Relaxed structures: BaSrTiSe4

In BaSrTiSe4, every Sr atom was replaced by Ca, Cd or Pb. Each began in the structure of BaSrTiSe4, and the atoms and the lattice relaxed within its symmetry.

BaSrTiSe4 (P21/m), relaxed in r2SCAN (VASP):
{"group": "P2_1/m", "cell": {"a": 7.129, "b": 7.07, "c": 8.972, "beta": 108.16}, "sites": [["Ba", "2e", 0.23, 0.75, 0.4312], ["Se", "2e", 0.0804, 0.25, 0.3644], ["Se", "2e", 0.0943, 0.25, 0.9237], ["Se", "4f", 0.4963, 0.0066, 0.75], ["Sr", "2e", 0.278, 0.75, 0.9501], ["Ti", "2e", 0.2771, 0.25, 0.1924]]}

BaSrTiSe4 (P21/m), relaxed in PBEsol (GPAW):
{"group": "P2_1/m", "cell": {"a": 6.973, "b": 6.882, "c": 8.942, "beta": 108.43}, "sites": [["Ba", "2e", 0.2279, 0.75, 0.4295], ["Se", "2e", 0.0825, 0.25, 0.3659], ["Se", "2e", 0.0995, 0.25, 0.9235], ["Se", "4f", 0.4863, 0.0115, 0.7466], ["Sr", "2e", 0.2771, 0.75, 0.9512], ["Ti", "2e", 0.2821, 0.25, 0.1941]]}

BaPbTiSe4 (P21/m), unstable to distortion according to a learned potential, relaxed in PBEsol (GPAW):
{"group": "P2_1/m", "cell": {"a": 7.03, "b": 6.893, "c": 8.74, "beta": 107.34}, "sites": [["Ba", "2e", 0.2385, 0.75, 0.4341], ["Pb", "2e", 0.2464, 0.75, 0.9446], ["Se", "2e", 0.0896, 0.25, 0.3698], ["Se", "2e", 0.0928, 0.25, 0.9162], ["Se", "4f", 0.4874, 0.0114, 0.7542], ["Ti", "2e", 0.2866, 0.25, 0.19]]}

BaCdTiSe4 (P21/m), held on the lattice of BaSrTiSe4, relaxed in r2SCAN (VASP):
{"group": "P2_1/m", "cell": {"a": 7.128, "b": 7.071, "c": 8.972, "beta": 108.16}, "sites": [["Ba", "2e", 0.2472, 0.75, 0.4495], ["Cd", "2e", 0.2258, 0.75, 0.0062], ["Se", "2e", 0.0083, 0.25, 0.3046], ["Se", "2e", 0.096, 0.25, 0.8883], ["Se", "4f", 0.4704, 0.5075, 0.233], ["Ti", "2e", 0.2449, 0.25, 0.1613]]}

BaCdTiSe4 (P21/m), held on the lattice of BaSrTiSe4, relaxed in PBEsol (GPAW):
{"group": "P2_1/m", "cell": {"a": 6.972, "b": 6.882, "c": 8.942, "beta": 108.43}, "sites": [["Ba", "2e", 0.2463, 0.75, 0.4459], ["Cd", "2e", 0.2198, 0.75, 0.0092], ["Se", "2e", 0.006, 0.25, 0.3036], ["Se", "2e", 0.1044, 0.25, 0.8868], ["Se", "4f", 0.4811, 0.5105, 0.2341], ["Ti", "2e", 0.248, 0.25, 0.1619]]}
